B4NAsSb2 (Amm2)

This crystal was built from B4PAsSb2 (Amm2; itself made from BAs by substitution) by replacing P by N.

Method
VASP relaxed the cell in r2SCAN, with PBE PAW potentials (B, N, As, Sb), a 520 eV cutoff, Gaussian smearing of 0.1 eV. A copy was also relaxed with the machine-learned potential MACE-MPA-0 and vdW-DF2 (VASP).

Computing times, on virtual CPUs of a shared Intel Xeon server
Method | k-points | One run
r2SCAN (VASP) | 11×7×7 | 4.4 min on 1 CPU
vdW-DF2 (VASP) | 11×7×7 | 2.2 min on 1 CPU
HSE06 (VASP) | 10×6×6 | 10 min on 16 CPUs
MACE-MPA-0 | n/a | under 1 s on 1 CPU
One run is the wall time to compute the 8-atom cell from scratch, at fixed geometry with those k-points, plus any analysis of its bands, orbitals and charges, which differs between methods. HSE06 (VASP) takes its exact exchange from every second k-point along each axis.

A machine-learned potential finds that this structure, once disturbed, distorts and gains at least 143 meV per atom. vdW-DF2 is the second nonlocal van der Waals functional, made for molecules. The density of states is a broadened average over interpolated bands, and can be 20% or more from the value at the Fermi level itself.

Structure
The crystal is orthorhombic (Amm2). Its primitive cell in extended XYZ format, in Å:
8
Lattice="3.4251 0 0 0 3.3665 4.8208 0 -3.3665 4.8208" pbc="T T T"
B 1.713 0 5.886
B 0 1.965 3.851
B 0 -1.965 3.851
B 1.713 0 0.932
N 0 0 9.561
As 0 0 4.812
Sb 1.713 1.648 7.247
Sb 1.713 -1.648 7.247

Properties
Formation energy (eV/atom): r2SCAN gives 0.520, MACE-MPA-0 gives 0.424, vdW-DF2 gives 0.631
Volume per atom (Å³): r2SCAN gives 13.90, MACE-MPA-0 gives 14.18, vdW-DF2 gives 15.11
Density of states at E_F (states/eV per atom): r2SCAN gives 0.09, vdW-DF2 gives 0.10

It has no band gap in r2SCAN. It has none in HSE06 either.

Stability
At 0 K, MACE-MPA-0 finds it unstable, with imaginary vibration at the zone centre (down to 351i cm⁻¹). In r2SCAN it is unstable against its elements.